Relaxed structures: Cu5In

Films of Cu5In with (10-10) faces were cut to different thicknesses. Each has the bulk's composition, and bare surfaces. Indices refer to the conventional cell of the ordered crystal (P-62m). On the hexagonal axes of the simpler crystal in which Cu and In aren't told apart, (10-10) is of the type {11-20}. The in-plane lattice was held at the bulk's, and all atoms relaxed.

Cu5In (P-62m), relaxed in r2SCAN+D3(BJ)-ATM:
{"group": "P-62m", "cell": {"a": 4.582, "c": 4.246}, "sites": [["Cu", "2c", "1/3", "2/3", 0], ["Cu", "3g", 0, 0.3612, 0.5], ["In", "1a", 0, 0, 0]]}

The (10-10) surface of Cu5In (P-62m), 4.0 Å film, relaxed in r2SCAN:
6
Lattice="4.6011 0 0 0 4.2618 0 0 0 15.8577" pbc="T T F"
Cu 0.082 0 6.69
Cu 1.399 2.131 6.692
In 2.37 0 7.929
Cu 3.869 2.131 7.929
Cu 0.082 0 9.168
Cu 1.399 2.131 9.165

The (10-10) surface of Cu5In (P-62m), 4.0 Å film, relaxed in PBEsol:
6
Lattice="4.5802 0 0 0 4.2417 0 0 0 15.8577" pbc="T T F"
Cu 0.078 0 6.691
Cu 1.397 2.121 6.694
In 2.358 0 7.929
Cu 3.852 2.121 7.929
Cu 0.078 0 9.167
Cu 1.397 2.121 9.163

The (10-10) surface of Cu5In (P-62m), 4.0 Å film, relaxed in r2SCAN+D3(BJ)-ATM:
6
Lattice="4.5825 0 0 0 4.2456 0 0 0 15.8577" pbc="T T F"
Cu 0.076 0 6.686
Cu 1.4 2.123 6.688
In 2.356 0 7.929
Cu 3.857 2.123 7.929
Cu 0.076 0 9.172
Cu 1.4 2.123 9.17

The (10-10) surface of Cu5In (P-62m), 7.9 Å film, relaxed in r2SCAN:
12
Lattice="4.6011 0 0 0 4.2618 0 0 0 19.8212" pbc="T T F"
Cu 0.063 0 6.733
Cu 1.371 2.131 6.727
In 2.352 0 7.791
Cu 3.901 2.131 7.95
Cu 0.013 0 9.321
Cu 1.503 2.131 9.346
Cu 2.314 0 10.5
Cu 3.803 2.131 10.475
Cu 1.6 2.131 11.871
In 0.051 0 12.03
Cu 2.363 0 13.088
Cu 3.672 2.131 13.095

The (10-10) surface of Cu5In (P-62m), 7.9 Å film, relaxed in PBEsol:
12
Lattice="4.5802 0 0 0 4.2417 0 0 0 19.8212" pbc="T T F"
Cu 0.06 0 6.741
Cu 1.372 2.121 6.741
In 2.34 0 7.809
Cu 3.881 2.121 7.954
Cu 0.014 0 9.32
Cu 1.493 2.121 9.35
Cu 2.304 0 10.502
Cu 3.783 2.121 10.471
Cu 1.591 2.121 11.867
In 0.05 0 12.012
Cu 2.35 0 13.08
Cu 3.662 2.121 13.08

The (10-10) surface of Cu5In (P-62m), 7.9 Å film, relaxed in r2SCAN+D3(BJ)-ATM:
12
Lattice="4.5825 0 0 0 4.2456 0 0 0 19.8212" pbc="T T F"
Cu 0.056 0 6.732
Cu 1.371 2.123 6.723
In 2.337 0 7.801
Cu 3.889 2.123 7.956
Cu 0.012 0 9.323
Cu 1.5 2.123 9.347
Cu 2.304 0 10.498
Cu 3.792 2.123 10.475
Cu 1.598 2.123 11.865
In 0.046 0 12.02
Cu 2.347 0 13.089
Cu 3.663 2.123 13.098

The (10-10) surface of Cu5In (P-62m), 11.9 Å film, relaxed in r2SCAN:
18
Lattice="4.6011 0 0 0 4.2618 0 0 0 23.7847" pbc="T T F"
Cu 0.058 0 6.693
Cu 1.371 2.131 6.717
In 2.346 0 7.783
Cu 3.886 2.131 7.907
Cu 0.011 0 9.254
Cu 1.487 2.131 9.349
Cu 3.789 2.131 10.438
Cu 2.305 0 10.513
In 0.005 0 11.892
Cu 1.698 2.131 11.892
Cu 2.305 0 13.272
Cu 3.789 2.131 13.347
Cu 1.487 2.131 14.436
Cu 0.011 0 14.531
Cu 3.886 2.131 15.877
In 2.346 0 16.001
Cu 0.058 0 17.092
Cu 1.371 2.131 17.068

The (10-10) surface of Cu5In (P-62m), 11.9 Å film, relaxed in PBEsol:
18
Lattice="4.5802 0 0 0 4.2417 0 0 0 23.7847" pbc="T T F"
Cu 0.055 0 6.708
Cu 1.371 2.121 6.733
In 2.333 0 7.806
Cu 3.869 2.121 7.922
Cu 0.011 0 9.264
Cu 1.48 2.121 9.358
Cu 3.772 2.121 10.446
Cu 2.294 0 10.521
In 0.004 0 11.892
Cu 1.686 2.121 11.892
Cu 2.294 0 13.263
Cu 3.772 2.121 13.339
Cu 1.48 2.121 14.427
Cu 0.011 0 14.521
Cu 3.869 2.121 15.863
In 2.333 0 15.978
Cu 0.055 0 17.077
Cu 1.371 2.121 17.051

The (10-10) surface of Cu5In (P-62m), 11.9 Å film, relaxed in r2SCAN+D3(BJ)-ATM:
18
Lattice="4.5825 0 0 0 4.2456 0 0 0 23.7847" pbc="T T F"
Cu 0.051 0 6.7
Cu 1.368 2.123 6.724
In 2.331 0 7.801
Cu 3.873 2.123 7.927
Cu 0.011 0 9.263
Cu 1.485 2.123 9.358
Cu 2.297 0 10.52
Cu 3.777 2.123 10.45
In 0.007 0 11.892
Cu 1.687 2.123 11.892
Cu 2.297 0 13.265
Cu 3.777 2.123 13.334
Cu 1.485 2.123 14.427
Cu 0.011 0 14.521
Cu 3.873 2.123 15.858
In 2.331 0 15.984
Cu 0.051 0 17.084
Cu 1.368 2.123 17.061

The (10-10) surface of Cu5In (P-62m), 15.9 Å film, relaxed in r2SCAN:
24
Lattice="4.6011 0 0 0 4.2618 0 0 0 27.7482" pbc="T T F"
Cu 0.055 0 6.678
Cu 1.369 2.131 6.689
In 2.343 0 7.757
Cu 3.891 2.131 7.905
Cu 0.012 0 9.24
Cu 1.495 2.131 9.316
Cu 3.802 2.131 10.434
Cu 2.296 0 10.482
In 4.594 0 11.889
Cu 1.696 2.131 11.853
Cu 2.291 0 13.193
Cu 3.764 2.131 13.351
Cu 1.463 2.131 14.397
Cu 4.591 0 14.555
In 2.294 0 15.859
Cu 3.996 2.131 15.895
Cu 4.596 0 17.267
Cu 1.502 2.131 17.314
Cu 3.795 2.131 18.432
Cu 2.312 0 18.508
Cu 1.59 2.131 19.843
In 0.042 0 19.991
Cu 2.356 0 21.07
Cu 3.67 2.131 21.059

The (10-10) surface of Cu5In (P-62m), 15.9 Å film, relaxed in PBEsol:
24
Lattice="4.5802 0 0 0 4.2417 0 0 0 27.7482" pbc="T T F"
Cu 0.052 0 6.705
Cu 1.37 2.121 6.719
In 2.331 0 7.791
Cu 3.872 2.121 7.929
Cu 0.012 0 9.26
Cu 1.486 2.121 9.338
Cu 2.286 0 10.501
Cu 3.783 2.121 10.451
In 4.575 0 11.897
Cu 1.682 2.121 11.866
Cu 2.282 0 13.197
Cu 3.75 2.121 13.348
Cu 1.46 2.121 14.4
Cu 4.572 0 14.551
In 2.285 0 15.852
Cu 3.972 2.121 15.883
Cu 4.576 0 17.247
Cu 1.493 2.121 17.297
Cu 3.776 2.121 18.411
Cu 2.302 0 18.488
Cu 1.582 2.121 19.819
In 0.04 0 19.957
Cu 2.342 0 21.043
Cu 3.66 2.121 21.03

The (10-10) surface of Cu5In (P-62m), 15.9 Å film, relaxed in r2SCAN+D3(BJ)-ATM:
24
Lattice="4.5825 0 0 0 4.2456 0 0 0 27.7482" pbc="T T F"
Cu 0.047 0 6.697
Cu 1.365 2.123 6.71
In 2.327 0 7.785
Cu 3.875 2.123 7.933
Cu 0.01 0 9.26
Cu 1.489 2.123 9.338
Cu 2.288 0 10.499
Cu 3.788 2.123 10.455
In 4.58 0 11.897
Cu 1.685 2.123 11.866
Cu 2.286 0 13.196
Cu 3.756 2.123 13.347
Cu 1.465 2.123 14.402
Cu 4.577 0 14.552
In 2.288 0 15.851
Cu 3.976 2.123 15.882
Cu 4.58 0 17.249
Cu 1.497 2.123 17.293
Cu 3.781 2.123 18.411
Cu 2.301 0 18.489
Cu 1.583 2.123 19.815
In 0.036 0 19.963
Cu 3.656 2.123 21.039
Cu 2.338 0 21.051
